Relaxed structures from a DFT study of interstitial W in As2Se3 (P21/c)

They can include metastable forms and reference structures, such as a clean host or a free molecule. Learned potentials proposed many of the starting structures, and made any amorphous part.

A periodic cell (As24Se36W, charge +4), relaxed in r2SCAN+rVV10 with forces of up to 0.14 eV/Å left:
61
Lattice="0 9.9959 0 0.1042 0 12.0943 12.9675 0 0.0064" pbc="T T T"
As 12.528 6.718 0.097
As 8.11 6.83 0.129
As 4.117 6.321 0.343
Se 0.409 8.772 1.231
Se 8.785 8.883 1.155
Se 4.239 8.959 1.199
Se 2.08 1.897 1.378
Se 10.498 1.98 1.438
Se 6.162 2.399 1.37
Se 11.012 5.994 1.839
Se 6.507 6.024 1.872
Se 2.523 5.649 1.981
As 10.318 8.097 2.831
As 1.899 7.778 2.975
As 9.17 3.019 3.172
As 4.766 3.117 3.23
As 0.216 2.856 3.262
As 6.636 7.975 3.289
Se 4.317 0.925 4.124
Se 12.796 0.676 4.213
Se 8.57 0.955 4.238
Se 8.788 6.981 4.455
Se 0.331 6.912 4.582
Se 10.994 3.707 4.72
Se 4.886 7.107 4.684
Se 1.853 3.688 4.822
Se 6.373 3.891 4.878
As 2.676 1.633 5.767
As 11.348 1.634 5.931
As 7.013 1.846 5.914
As 1.706 8.193 6.166
As 10.28 8.293 6.257
As 6.09 8.425 6.381
Se 2.45 6.177 7.219
Se 10.798 6.159 7.207
Se 6.694 6.289 7.299
Se 3.984 2.957 7.378
Se 12.766 2.911 7.504
Se 8.444 3.035 7.525
Se 13.019 9 7.784
Se 4.411 9.184 7.94
Se 8.865 9.128 8.002
As 12.491 6.872 8.814
As 4.031 7.001 8.845
As 2.418 2.03 8.957
As 8.258 6.992 8.998
As 11.418 1.873 9.233
As 7.016 2.062 9.237
Se 2.048 4.093 10.132
Se 6.318 4.21 10.159
Se 11.069 3.975 10.322
Se 4.087 1.097 10.617
Se 11.22 7.931 10.629
Se 2.433 7.689 10.712
Se 6.797 8.039 10.674
Se 0.124 1.059 10.946
Se 8.563 1.291 10.91
As 0.65 3.188 11.917
As 9.32 3.306 11.93
As 4.778 3.543 11.889
W 2.661 9.829 12.042

A periodic cell (As24Se36W, charge +4, net moment 2 μB), relaxed in r2SCAN+rVV10:
61
Lattice="0 9.9959 0 0.1042 0 12.0943 12.9675 0 0.0064" pbc="T T T"
W 2.202 9.987 0.006
As 8.111 6.787 0.139
As 12.496 6.767 0.127
As 3.726 6.788 0.192
Se 8.803 8.818 1.205
Se 4.003 8.991 1.244
Se 0.243 8.834 1.326
Se 6.224 2.005 1.41
Se 2.039 2.113 1.431
Se 10.601 1.946 1.451
Se 6.452 6.024 1.807
Se 2.336 5.792 1.895
Se 11.016 5.941 1.855
As 10.319 8.019 2.885
As 1.771 7.834 3.045
As 4.87 3.035 3.191
As 9.2 2.967 3.156
As 0.308 2.93 3.254
As 6.601 7.887 3.258
Se 12.888 0.751 4.202
Se 4.28 0.921 4.184
Se 8.62 0.881 4.215
Se 8.792 6.911 4.507
Se 4.83 7.065 4.648
Se 0.28 6.913 4.679
Se 10.876 3.72 4.779
Se 1.923 3.783 4.822
Se 6.464 3.815 4.84
As 2.698 1.744 5.828
As 11.371 1.64 5.893
As 7.098 1.777 5.903
As 1.676 8.245 6.211
As 10.25 8.227 6.247
As 6.043 8.396 6.321
Se 10.82 6.132 7.249
Se 2.491 6.218 7.207
Se 4.09 3.043 7.401
Se 6.51 6.271 7.366
Se 8.524 2.966 7.525
Se 12.766 2.952 7.461
Se 13.022 9.023 7.86
Se 4.436 9.248 7.91
Se 8.805 9.079 7.969
As 4.059 7.06 8.824
As 12.472 6.893 8.864
As 2.543 2.192 9.025
As 8.183 6.972 8.995
As 7.144 1.912 9.222
As 11.425 1.916 9.17
Se 6.409 4 10.223
Se 2.083 4.254 10.18
Se 11.034 3.983 10.296
Se 2.29 7.899 10.606
Se 4.112 1.205 10.709
Se 11.168 7.953 10.651
Se 6.819 8.052 10.699
Se 8.716 1.175 10.897
Se 0.185 1.19 10.975
As 0.624 3.378 11.908
As 4.924 3.226 11.95
As 9.356 3.208 11.951

A periodic cell (As24Se36W, charge +2), relaxed in r2SCAN+rVV10 with forces of up to 0.11 eV/Å left:
61
Lattice="0 9.9959 0 0.1042 0 12.0943 12.9675 0 0.0064" pbc="T T T"
As 12.26 6.271 0.065
As 7.952 6.712 0.165
Se 8.633 8.789 1.172
Se 0.564 9.042 1.188
Se 10.64 2.038 1.431
Se 6.324 2.053 1.421
Se 1.992 2.158 1.38
Se 4.213 8.835 1.353
Se 2.469 5.603 1.786
Se 6.462 5.902 1.907
Se 11.021 5.992 2.096
W 0.584 6.873 2.224
As 10.139 8.25 2.939
As 2.149 8.858 2.883
As 5.986 8.004 2.971
As 0.547 3.033 3.134
As 9.211 3.058 3.139
As 4.937 3.036 3.171
Se 8.59 0.942 4.127
Se 12.85 0.909 4.097
Se 4.451 0.92 4.211
Se 12.919 6.876 4.639
Se 8.804 7.109 4.608
Se 4.597 7.017 4.66
Se 2.129 3.749 4.81
Se 6.488 3.844 4.851
Se 10.73 3.841 4.852
As 2.801 1.712 5.859
As 7.121 1.793 5.897
As 11.39 1.769 5.85
As 1.544 8.167 6.07
As 6.016 8.273 6.248
As 10.215 8.263 6.295
Se 2.234 6.138 7.132
Se 6.647 6.179 7.275
Se 12.837 2.912 7.447
Se 10.656 6.191 7.43
Se 4.17 2.944 7.464
Se 8.544 2.988 7.498
Se 0.083 9.014 7.847
Se 4.418 9.067 7.886
Se 8.671 9.136 7.973
As 3.843 6.898 8.753
As 12.462 6.929 8.923
As 8.169 6.978 8.957
As 11.439 1.856 9.149
As 2.777 1.94 9.202
As 7.127 1.97 9.206
Se 10.867 3.99 10.128
Se 2.187 4.075 10.15
Se 6.536 4.088 10.191
Se 2.505 7.938 10.58
Se 6.586 7.942 10.735
Se 13.012 1.138 10.839
Se 11.317 8.009 10.806
Se 4.356 1.203 10.893
Se 8.681 1.181 10.89
As 0.628 3.232 11.829
As 9.359 3.234 11.894
As 5.015 3.259 11.912
As 4.062 6.865 12.043

A periodic cell (As24Se36W, charge +2, net moment 2 μB), relaxed in r2SCAN+rVV10 with forces of up to 0.12 eV/Å left:
61
Lattice="0 9.9959 0 0.1042 0 12.0943 12.9675 0 0.0064" pbc="T T T"
As 12.44 6.708 0.14
As 3.818 6.582 0.184
As 8.001 6.783 0.159
Se 4.322 8.844 0.98
Se 8.671 8.815 1.206
Se 0.285 8.798 1.307
Se 2.117 2.091 1.442
Se 6.252 2.066 1.427
Se 10.59 1.974 1.487
Se 6.302 6.062 1.814
Se 2.367 5.787 1.937
Se 10.956 5.995 1.889
As 10.243 8.09 2.887
As 5.867 8.152 2.935
As 1.822 7.889 3.004
As 0.423 2.902 3.212
As 9.212 3.034 3.202
As 4.885 3.067 3.189
Se 12.913 0.763 4.189
Se 4.302 0.938 4.173
Se 8.603 0.927 4.202
Se 0.319 6.977 4.648
Se 8.86 7.024 4.578
Se 4.579 7.068 4.647
Se 1.98 3.763 4.842
Se 6.465 3.846 4.845
Se 10.845 3.757 4.851
As 2.73 1.728 5.852
As 11.399 1.663 5.887
As 7.098 1.801 5.907
As 1.706 8.243 6.246
As 10.294 8.202 6.199
As 5.997 8.329 6.234
Se 2.435 6.206 7.264
Se 6.58 6.234 7.251
Se 10.931 6.158 7.263
Se 12.817 2.93 7.473
Se 4.111 2.995 7.451
Se 8.527 2.978 7.531
Se 0.135 9.06 7.915
Se 8.799 9.069 7.915
Se 4.477 9.205 7.935
As 12.513 6.942 8.916
As 8.189 6.96 8.914
As 3.996 7.062 8.896
As 2.607 2.07 9.091
As 7.137 1.92 9.222
As 11.522 1.867 9.189
Se 6.421 4.018 10.213
Se 2.089 4.175 10.168
Se 11.084 3.944 10.311
Se 6.792 8.018 10.618
Se 2.33 7.85 10.67
Se 11.145 7.957 10.679
Se 4.148 1.17 10.792
Se 8.705 1.197 10.904
Se 0.124 1.132 11.11
As 0.666 3.357 11.937
As 9.381 3.226 11.956
As 4.942 3.306 11.963
W 2.29 9.976 12.092

A periodic cell (As24Se36W), relaxed in r2SCAN+rVV10 with forces of up to 0.14 eV/Å left:
61
Lattice="0 9.9959 0 0.1042 0 12.0943 12.9675 0 0.0064" pbc="T T T"
As 4.002 6.717 0.147
As 8.099 6.821 0.199
Se 4.363 8.819 1.211
Se 8.787 8.84 1.269
Se 1.996 2.119 1.396
Se 6.271 2.121 1.441
Se 10.583 2.094 1.442
Se 12.471 9.121 1.496
Se 6.575 6.001 1.93
Se 2.578 5.768 1.976
Se 11.013 6.013 2.012
W 0.488 6.963 2.159
As 1.686 9.033 2.415
As 6.044 8.156 2.895
As 0.516 3.006 3.136
As 10.22 8.013 3.054
As 4.858 3.092 3.187
As 9.212 3.149 3.162
Se 8.578 1.024 4.144
Se 4.345 0.945 4.15
Se 12.881 0.912 4.248
Se 0.052 6.721 4.611
Se 4.622 7.18 4.606
Se 8.556 7.114 4.725
Se 2.08 3.767 4.823
Se 10.796 3.866 4.822
Se 6.405 3.89 4.874
As 2.746 1.704 5.844
As 7.084 1.829 5.887
As 11.361 1.8 5.903
As 1.624 8.072 5.953
As 10.125 8.217 6.246
As 6.027 8.319 6.265
Se 2.481 6.109 7.116
Se 10.572 6.134 7.312
Se 6.497 6.238 7.394
Se 4.145 2.894 7.468
Se 12.806 2.928 7.512
Se 8.498 3.015 7.507
Se 0.134 8.855 7.718
Se 4.371 9.112 7.948
Se 8.728 9.142 8.036
As 12.519 6.695 8.64
As 3.972 6.91 8.812
As 8.153 7.027 9.023
As 2.77 1.843 9.193
As 11.439 1.811 9.204
As 7.083 2.006 9.223
Se 2.108 3.988 10.108
Se 10.91 3.963 10.165
Se 6.478 4.127 10.208
Se 11.658 7.574 10.714
Se 6.766 8.067 10.747
Se 13.018 1.014 10.849
Se 2.404 7.832 10.826
Se 4.378 1.187 10.88
Se 8.614 1.227 10.935
As 0.517 6.354 11.723
As 0.611 3.157 11.827
As 4.938 3.27 11.914
As 9.34 3.298 11.893

A periodic cell (As24Se36W, net moment 2 μB), relaxed in r2SCAN+rVV10 with forces of up to 0.12 eV/Å left:
61
Lattice="0 9.9959 0 0.1042 0 12.0943 12.9675 0 0.0064" pbc="T T T"
As 3.905 6.786 0.126
As 8.03 6.849 0.18
Se 8.725 8.861 1.24
Se 0.4 9.144 1.338
Se 1.998 2.085 1.405
Se 6.313 2.134 1.433
Se 10.627 2.061 1.432
Se 4.093 8.879 1.38
Se 2.52 5.541 1.671
Se 6.461 6.014 1.879
Se 11.001 5.999 2.033
W 0.502 6.856 2.131
As 5.947 8.119 2.932
As 2.075 8.728 2.932
As 10.204 8.059 2.98
As 0.523 3.021 3.109
As 9.272 3.161 3.147
As 4.929 3.132 3.184
Se 8.611 1.043 4.137
Se 12.842 0.912 4.172
Se 4.428 1 4.172
Se 12.937 6.821 4.629
Se 4.586 7.077 4.638
Se 8.645 7.146 4.632
Se 2.091 3.781 4.791
Se 10.833 3.887 4.824
Se 6.49 3.935 4.854
As 2.77 1.73 5.819
As 11.376 1.796 5.871
As 7.121 1.864 5.874
As 1.539 8.097 6.049
As 10.138 8.241 6.253
As 5.926 8.309 6.298
Se 2.32 6.089 7.154
Se 10.52 6.154 7.343
Se 6.528 6.242 7.366
Se 4.147 2.899 7.465
Se 12.838 2.916 7.483
Se 8.533 3.048 7.501
Se 13.007 8.905 7.808
Se 4.287 9.062 7.946
Se 8.677 9.172 7.985
As 12.417 6.755 8.739
As 3.797 6.882 8.864
As 8.12 7.066 9.014
As 2.787 1.817 9.185
As 11.435 1.836 9.165
As 7.125 2.024 9.209
Se 2.14 3.948 10.113
Se 10.937 3.983 10.158
Se 6.489 4.127 10.204
Se 2.353 7.861 10.73
Se 6.718 8.115 10.739
Se 12.984 1.031 10.824
Se 11.513 7.605 10.805
Se 4.411 1.171 10.866
Se 8.656 1.246 10.915
As 0.637 3.143 11.838
As 0.34 6.266 11.758
As 4.956 3.257 11.906
As 9.388 3.299 11.9

A periodic cell (As24Se36W, charge -2), relaxed in r2SCAN+rVV10 with forces of up to 0.12 eV/Å left:
61
Lattice="0 9.9959 0 0.1042 0 12.0943 12.9675 0 0.0064" pbc="T T T"
As 12.544 6.724 0.142
As 7.854 6.773 0.15
Se 0.249 8.788 1.144
Se 2.332 5.549 1.254
Se 6.066 5.727 1.439
Se 8.392 8.714 1.423
Se 1.812 1.893 1.519
Se 10.474 2.009 1.518
Se 6.353 2.162 1.519
Se 4.362 9.499 1.482
Se 10.889 5.948 1.785
W 3.984 7.355 2.067
As 10.312 8.064 2.791
As 1.815 8.508 2.956
As 0.372 2.895 3.211
As 9.109 3.088 3.238
As 4.89 3.112 3.257
As 5.966 7.322 3.793
Se 12.721 0.822 4.298
Se 4.343 0.983 4.345
Se 8.542 0.977 4.271
Se 3.994 6.166 4.287
Se 0.405 7.015 4.351
Se 9.136 7.067 4.655
Se 1.864 3.734 4.894
Se 6.446 3.932 4.923
Se 10.698 3.872 4.9
As 2.722 1.739 5.945
As 11.267 1.806 5.975
As 7.06 1.878 5.991
As 1.706 8.12 6.067
As 6.253 8.625 6.07
As 10.626 8.23 6.216
Se 6.766 6.518 7.069
Se 2.241 6.128 7.262
Se 11.153 6.167 7.279
Se 12.746 2.933 7.586
Se 4.044 3.017 7.557
Se 8.479 3.114 7.577
Se 4.415 9.236 7.578
Se 0.232 9.126 7.811
Se 9.158 9.161 7.971
As 3.909 7.152 8.709
As 8.319 7.087 8.845
As 12.716 7.047 8.954
As 7.072 1.978 9.237
As 2.78 1.802 9.255
As 11.287 1.978 9.287
Se 2.116 3.895 10.242
Se 6.484 4.09 10.232
Se 10.77 4.103 10.304
Se 2.519 8.163 10.409
Se 6.833 8.083 10.525
Se 11.211 7.974 10.647
Se 4.46 1.122 10.834
Se 12.799 1.103 10.953
Se 8.581 1.197 10.976
As 3.861 6.556 11.754
As 0.586 3.137 11.962
As 4.981 3.239 11.956
As 9.218 3.274 12

A periodic cell (As24Se36W, charge +6), relaxed in r2SCAN+rVV10 with forces of up to 0.13 eV/Å left:
61
Lattice="0 9.9959 0 0.1042 0 12.0943 12.9675 0 0.0064" pbc="T T T"
As 8.185 6.754 0.112
As 12.542 6.862 0.108
W 2.318 9.973 0.133
As 3.636 7.15 0.182
Se 8.84 8.796 1.196
Se 2.013 2.036 1.328
Se 6.232 1.912 1.414
Se 0.257 8.893 1.373
Se 10.578 1.919 1.461
Se 4.04 9.243 1.539
Se 6.509 5.964 1.736
Se 2.351 5.875 1.786
Se 11.091 5.944 1.818
As 10.354 7.992 2.872
As 1.759 7.804 3.095
As 9.195 2.937 3.158
As 4.853 2.958 3.181
As 6.69 7.795 3.201
As 0.124 2.981 3.356
Se 12.839 0.747 4.247
Se 4.27 0.862 4.216
Se 8.66 0.876 4.252
Se 8.858 6.838 4.503
Se 4.864 7.027 4.559
Se 10.995 3.709 4.745
Se 0.299 6.872 4.714
Se 1.902 3.779 4.779
Se 6.411 3.778 4.831
As 2.596 1.717 5.798
As 7.108 1.769 5.921
As 11.368 1.616 5.977
As 1.762 8.195 6.22
As 10.265 8.19 6.214
As 6.071 8.386 6.204
Se 2.572 6.147 7.192
Se 10.889 6.121 7.246
Se 4.027 2.95 7.393
Se 6.423 6.249 7.374
Se 12.806 2.928 7.499
Se 8.513 3.014 7.508
Se 4.493 9.21 7.821
Se 0.173 9.021 7.871
Se 8.788 9.048 7.909
As 4.276 6.962 8.681
As 12.51 6.905 8.865
As 2.46 2.135 9.015
As 8.2 6.973 8.982
As 7.176 1.903 9.21
As 11.435 1.868 9.199
Se 6.407 3.969 10.238
Se 2.098 4.211 10.165
Se 11.118 3.963 10.345
Se 11.18 7.985 10.62
Se 2.222 8.154 10.562
Se 4.133 1.111 10.676
Se 6.879 8.04 10.692
Se 8.761 1.159 10.873
Se 0.102 1.17 10.997
As 0.5 3.414 11.803
As 4.924 3.102 11.922
As 9.354 3.189 11.957

A periodic cell (As24Se36W, charge -1, net moment 1 μB), relaxed in r2SCAN+rVV10 with forces of up to 0.15 eV/Å left:
61
Lattice="0 9.9959 0 0.1042 0 12.0943 12.9675 0 0.0064" pbc="T T T"
As 12.456 6.745 0.137
As 7.858 6.807 0.17
Se 0.225 8.793 1.128
Se 2.313 5.616 1.257
Se 1.853 1.917 1.512
Se 10.485 2.014 1.511
Se 6.34 2.163 1.508
Se 6.064 5.735 1.464
Se 8.342 8.748 1.45
Se 4.385 9.46 1.474
Se 10.849 5.971 1.806
W 4.064 7.306 2.051
As 10.265 8.088 2.808
As 1.754 8.392 2.93
As 0.393 2.914 3.194
As 4.892 3.115 3.241
As 9.128 3.087 3.235
As 6.008 7.311 3.86
Se 12.745 0.837 4.271
Se 4.322 1.002 4.31
Se 8.55 0.982 4.267
Se 3.984 6.258 4.327
Se 0.365 6.988 4.375
Se 9.125 7.064 4.678
Se 1.883 3.758 4.883
Se 6.448 3.924 4.914
Se 10.723 3.865 4.892
As 2.713 1.76 5.936
As 11.292 1.804 5.968
As 7.069 1.878 5.987
As 1.7 8.111 6.088
As 6.307 8.622 6.108
As 10.598 8.246 6.241
Se 6.779 6.498 7.09
Se 2.227 6.117 7.276
Se 11.154 6.17 7.273
Se 4.057 3.009 7.55
Se 12.758 2.941 7.58
Se 8.486 3.108 7.571
Se 4.418 9.219 7.552
Se 0.235 9.117 7.816
Se 9.141 9.155 8.006
As 3.928 7.142 8.688
As 8.325 7.064 8.871
As 12.694 7.038 8.957
As 2.783 1.796 9.244
As 7.078 1.978 9.232
As 11.295 1.975 9.275
Se 2.107 3.887 10.224
Se 6.476 4.085 10.226
Se 10.788 4.1 10.297
Se 2.566 8.158 10.411
Se 6.823 8.073 10.536
Se 11.166 7.985 10.631
Se 4.459 1.12 10.834
Se 12.811 1.098 10.941
Se 8.584 1.204 10.974
As 3.872 6.522 11.717
As 4.968 3.233 11.943
As 0.59 3.126 11.953
As 9.233 3.277 11.994

A periodic cell (As24Se36W, charge +1, net moment 1 μB), relaxed in r2SCAN+rVV10 with forces of up to 0.14 eV/Å left:
61
Lattice="0 9.9959 0 0.1042 0 12.0943 12.9675 0 0.0064" pbc="T T T"
As 12.264 6.268 0.077
As 8.016 6.759 0.13
Se 8.685 8.811 1.181
Se 0.529 9.066 1.204
Se 4.156 8.805 1.34
Se 6.312 2.049 1.423
Se 10.635 2.031 1.438
Se 1.971 2.121 1.394
Se 2.376 5.558 1.704
Se 6.484 5.939 1.854
Se 10.952 5.96 2.066
W 0.546 6.861 2.247
As 5.969 8.027 2.922
As 10.191 8.221 2.932
As 2.094 8.786 2.913
As 0.533 3.022 3.141
As 9.203 3.056 3.142
As 4.93 3.057 3.166
Se 8.589 0.948 4.146
Se 12.84 0.91 4.147
Se 4.431 0.942 4.198
Se 4.613 7.028 4.638
Se 8.825 7.12 4.605
Se 12.924 6.855 4.665
Se 2.124 3.76 4.804
Se 6.486 3.859 4.844
Se 10.717 3.845 4.854
As 2.793 1.723 5.856
As 7.108 1.807 5.9
As 11.379 1.777 5.871
As 1.533 8.161 6.078
As 6.017 8.278 6.24
As 10.28 8.247 6.272
Se 2.249 6.14 7.146
Se 6.69 6.208 7.263
Se 10.745 6.179 7.391
Se 12.829 2.924 7.463
Se 4.159 2.953 7.472
Se 8.528 3.001 7.507
Se 0.089 9.026 7.878
Se 4.418 9.067 7.881
Se 8.757 9.145 7.955
As 3.826 6.918 8.797
As 12.48 6.936 8.941
As 8.229 7.012 8.951
As 11.437 1.847 9.159
As 2.773 1.928 9.205
As 7.124 1.971 9.216
Se 10.875 3.986 10.137
Se 2.183 4.06 10.162
Se 6.515 4.089 10.194
Se 2.451 7.905 10.584
Se 6.731 8.007 10.661
Se 13.007 1.121 10.84
Se 11.29 7.993 10.806
Se 4.351 1.182 10.893
Se 8.679 1.186 10.9
As 0.625 3.212 11.844
As 4.999 3.246 11.909
As 9.365 3.243 11.896
As 4.012 6.842 12.083

A periodic cell (As24Se36W, charge +3, net moment 1 μB), relaxed in r2SCAN+rVV10 with forces of up to 0.16 eV/Å left:
61
Lattice="0 9.9959 0 0.1042 0 12.0943 12.9675 0 0.0064" pbc="T T T"
As 12.506 6.685 0.118
As 8.109 6.822 0.126
As 3.983 6.514 0.274
Se 4.118 8.939 1.187
Se 8.815 8.864 1.159
Se 0.348 8.77 1.257
Se 2.082 2.031 1.39
Se 10.523 1.993 1.437
Se 6.177 2.225 1.379
Se 6.472 6.051 1.837
Se 11 5.949 1.855
Se 2.487 5.724 1.956
As 10.338 8.064 2.84
As 1.859 7.828 2.996
As 0.356 2.834 3.192
As 9.162 3.017 3.171
As 4.811 3.103 3.196
As 6.633 7.963 3.27
Se 4.314 0.936 4.133
Se 12.843 0.694 4.178
Se 8.564 0.928 4.207
Se 8.798 6.976 4.465
Se 0.33 6.9 4.617
Se 4.887 7.104 4.676
Se 1.901 3.699 4.819
Se 10.867 3.729 4.773
Se 6.406 3.869 4.859
As 2.71 1.662 5.8
As 11.345 1.648 5.87
As 7.037 1.821 5.898
As 1.699 8.199 6.184
As 10.325 8.269 6.257
As 6.095 8.405 6.378
Se 10.823 6.137 7.224
Se 2.471 6.183 7.208
Se 6.716 6.275 7.287
Se 4.038 2.969 7.404
Se 12.754 2.898 7.468
Se 8.463 2.999 7.525
Se 13.011 8.987 7.813
Se 8.905 9.118 7.994
Se 4.451 9.184 7.965
As 12.5 6.857 8.843
As 4.011 7.014 8.876
As 2.499 2.041 9.014
As 8.273 6.987 8.985
As 11.431 1.858 9.201
As 7.025 2.002 9.215
Se 2.046 4.136 10.126
Se 6.316 4.123 10.171
Se 11.024 3.96 10.277
Se 11.219 7.918 10.642
Se 4.09 1.17 10.704
Se 2.397 7.743 10.686
Se 6.821 8.047 10.659
Se 8.573 1.255 10.905
Se 0.136 1.115 10.982
As 0.637 3.285 11.908
As 9.313 3.275 11.923
As 4.81 3.425 11.912
W 2.468 9.877 12.075

A periodic cell (As24Se36W, charge +3, net moment 3 μB), relaxed in r2SCAN+rVV10 with forces of up to 0.11 eV/Å left:
61
Lattice="0 9.9959 0 0.1042 0 12.0943 12.9675 0 0.0064" pbc="T T T"
W 2.165 9.99 0.002
As 3.761 6.613 0.161
As 8.011 6.781 0.157
As 12.447 6.78 0.153
Se 4.312 8.824 0.994
Se 8.648 8.82 1.213
Se 6.261 2.016 1.435
Se 0.249 8.819 1.354
Se 10.605 1.969 1.478
Se 2.09 2.104 1.469
Se 6.333 6.022 1.811
Se 2.324 5.78 1.919
Se 10.964 6.004 1.882
As 5.885 8.094 2.921
As 10.215 8.088 2.888
As 1.827 7.871 3.02
As 4.884 3.047 3.192
As 9.245 3.032 3.191
As 0.354 2.939 3.27
Se 12.921 0.763 4.216
Se 4.286 0.929 4.181
Se 8.645 0.936 4.21
Se 4.569 7.041 4.628
Se 8.85 7.012 4.583
Se 0.314 6.977 4.659
Se 6.468 3.83 4.84
Se 10.94 3.751 4.811
Se 1.966 3.777 4.852
As 2.718 1.731 5.854
As 11.415 1.657 5.915
As 7.119 1.795 5.907
As 1.712 8.249 6.246
As 10.278 8.204 6.198
As 5.983 8.332 6.2
Se 2.462 6.206 7.253
Se 6.47 6.238 7.295
Se 10.922 6.168 7.268
Se 4.113 3.005 7.443
Se 12.833 2.947 7.484
Se 8.545 2.986 7.521
Se 0.147 9.058 7.92
Se 8.756 9.061 7.899
Se 4.469 9.219 7.896
As 4.071 7.044 8.838
As 12.511 6.942 8.916
As 8.152 6.967 8.922
As 2.604 2.107 9.083
As 7.183 1.912 9.219
As 11.517 1.894 9.193
Se 6.42 3.986 10.23
Se 2.114 4.199 10.183
Se 11.07 3.966 10.302
Se 2.344 7.871 10.639
Se 6.784 8.027 10.633
Se 4.188 1.167 10.75
Se 11.138 7.978 10.673
Se 8.746 1.178 10.898
Se 0.117 1.159 11.113
As 0.684 3.365 11.946
As 4.94 3.21 11.962
As 9.385 3.219 11.952

A periodic cell (As24Se36W, charge +5, net moment 1 μB), relaxed in r2SCAN+rVV10 with forces of up to 0.13 eV/Å left:
61
Lattice="0 9.9959 0 0.1042 0 12.0943 12.9675 0 0.0064" pbc="T T T"
As 8.202 6.758 0.115
As 12.527 6.811 0.106
W 2.286 9.944 0.111
As 3.604 7.163 0.173
Se 8.861 8.798 1.2
Se 0.243 8.869 1.339
Se 6.209 1.942 1.403
Se 2.003 2.096 1.391
Se 10.601 1.925 1.462
Se 4.04 9.262 1.506
Se 2.339 5.881 1.799
Se 11.073 5.926 1.833
Se 6.542 5.973 1.759
As 10.373 7.99 2.878
As 1.735 7.819 3.087
As 9.204 2.939 3.168
As 4.859 2.99 3.187
As 6.695 7.814 3.217
As 0.229 2.925 3.264
Se 12.868 0.736 4.216
Se 4.278 0.883 4.201
Se 8.647 0.857 4.233
Se 8.859 6.85 4.507
Se 4.875 7.035 4.57
Se 0.283 6.864 4.707
Se 10.921 3.704 4.768
Se 1.927 3.771 4.767
Se 6.432 3.774 4.845
As 2.618 1.726 5.804
As 11.37 1.623 5.923
As 7.111 1.749 5.912
As 1.738 8.195 6.21
As 10.26 8.195 6.225
As 6.079 8.38 6.233
Se 10.87 6.114 7.24
Se 2.562 6.159 7.188
Se 4.052 2.964 7.394
Se 6.428 6.252 7.38
Se 12.795 2.93 7.474
Se 8.511 2.968 7.517
Se 4.481 9.236 7.822
Se 0.165 8.999 7.883
Se 8.794 9.047 7.929
As 4.206 7.02 8.721
As 12.488 6.877 8.866
As 2.498 2.138 9.029
As 8.191 6.957 8.978
As 7.152 1.885 9.216
As 11.451 1.878 9.182
Se 6.404 3.956 10.235
Se 2.109 4.217 10.168
Se 11.09 3.955 10.323
Se 2.221 8.1 10.51
Se 11.178 7.971 10.624
Se 4.119 1.153 10.708
Se 6.88 8.029 10.697
Se 8.739 1.155 10.885
Se 0.141 1.175 11.004
As 4.898 3.178 11.944
As 0.57 3.392 11.853
As 9.366 3.181 11.954

A periodic cell (As24Se36W), relaxed in r2SCAN+rVV10 with forces of up to 0.19 eV/Å left:
61
Lattice="0 9.9959 0 0.1042 0 12.0943 12.9675 0 0.0064" pbc="T T T"
As 8.046 6.726 0.072
As 3.826 6.815 0.119
As 12.803 5.852 0.343
W 11.385 7.736 0.756
Se 8.887 8.83 1.104
Se 4.434 8.878 1.16
Se 0.231 9.115 1.238
Se 6.186 2.103 1.448
Se 10.473 1.93 1.471
Se 1.989 2.107 1.463
Se 10.793 5.419 1.579
Se 6.588 5.98 1.844
Se 2.244 6.035 1.892
As 1.877 8.136 2.948
As 6.004 8.102 2.852
As 10.378 8.495 2.995
As 0.474 3.032 3.14
As 9.125 3.023 3.197
As 4.787 3.118 3.172
Se 12.908 0.908 4.177
Se 4.234 1.002 4.189
Se 8.448 0.955 4.24
Se 9.112 6.993 4.442
Se 0.303 7.137 4.502
Se 4.604 7.083 4.544
Se 1.989 3.869 4.832
Se 6.357 3.938 4.823
Se 10.72 3.793 4.851
As 11.356 1.729 5.874
As 2.683 1.832 5.888
As 6.966 1.893 5.913
As 10.348 8.204 6.177
As 1.654 8.271 6.216
As 6.047 8.263 6.174
Se 2.286 6.201 7.226
Se 6.629 6.187 7.194
Se 10.967 6.187 7.312
Se 12.74 2.925 7.495
Se 8.44 3.032 7.515
Se 4.064 3.056 7.494
Se 8.719 9.096 7.776
Se 0.118 9.098 7.894
Se 4.496 9.092 7.874
As 3.906 6.961 8.861
As 8.162 7.021 8.876
As 12.448 7.053 9.044
As 11.384 1.829 9.207
As 2.684 1.967 9.197
As 7.011 2.02 9.214
Se 1.999 4.045 10.202
Se 6.44 4.14 10.224
Se 10.882 3.948 10.258
Se 10.851 8.201 10.529
Se 2.493 7.948 10.608
Se 6.724 7.99 10.59
Se 13.018 0.949 10.765
Se 4.269 1.226 10.877
Se 8.532 1.173 10.868
As 0.533 3.015 11.879
As 9.27 3.22 11.93
As 4.894 3.292 11.91
